Ni4GaGe3 (Pmc21)

The starting structure is Materials Project mp-1224915.

Method
VASP relaxed the atoms and the lattice in PBE, with PBE PAW potentials (Ni_pv, Ga_d, Ge_d), a 520 eV cutoff, Gaussian smearing of 0.1 eV and 7×2×5 k-points along the computed cell's own vectors. The spins are collinear and spin–orbit coupling is left out, so no moment has an orbital part. An atom's moment is the part within a sphere round it, so the atoms' moments needn't add up to the cell's.

Computing times, on virtual CPUs of a shared server
Method | k-points | Work | Runs | Total CPU time
PBE (VASP) | 7×2×5 | 1 cell of 16 atoms, relaxed | 5 | 2.5 h
A total includes any relaxation, mostly from another method's geometry, and further runs for band edges, spin states, other properties or references, whose cells and meshes can differ.

The PBE formation energy is against the pure elements, each relaxed by the same method, and has no fitted corrections. In a test on known compounds, such values lay typically 0.05 eV per atom from measured enthalpies, and over 0.18 in one case of ten. It doesn't show whether the crystal is stable against other compounds.

Structure
The crystal is orthorhombic, Pmc21 (No. 26), with a = 3.823 Å, b = 11.524 Å, c = 4.957 Å. These and the sites are of the conventional cell, and the computed one has 16 atoms.

Element | Site | Position | Spin moment in PBE (μB)
Ni | 2b | 1/2, 0.2028, 0.1399 | 0.00
Ni | 2a | 0, 0.6995, 0.3657 | 0.00
Ni | 2b | 1/2, 0.0040, 0.3802 | 0.00
Ni | 2a | 0, 0.5059, 0.1158 | 0.00
Ga | 2b | 1/2, 0.1859, 0.6425 | 0.00
Ge | 2a | 0, 0.3120, 0.3581 | 0.00
Ge | 2b | 1/2, 0.5719, 0.3842 | 0.00
Ge | 2a | 0, 0.0708, 0.1136 | 0.00

Results
Net spin moment of the 16-atom cell: PBE gives 0.00 μB
Formation energy: PBE gives −0.306 eV/atom
Volume: PBE gives 13.65 Å³ per atom

In PBE the state given has no atom with a moment of 0.1 μB or more, and no gap or one of under 0.1 eV. Its spins started with sizes of 1.5 μB on Ni. The crystal was first relaxed from a start with parallel spins, and two other patterns of signs were then tried at that geometry. Both ended with much the same moments as the first. An order that wasn't tried may lie lower. The relaxation kept the symmetry of the atoms and their starting spins. Any distortions of under 0.02 Å were then averaged out.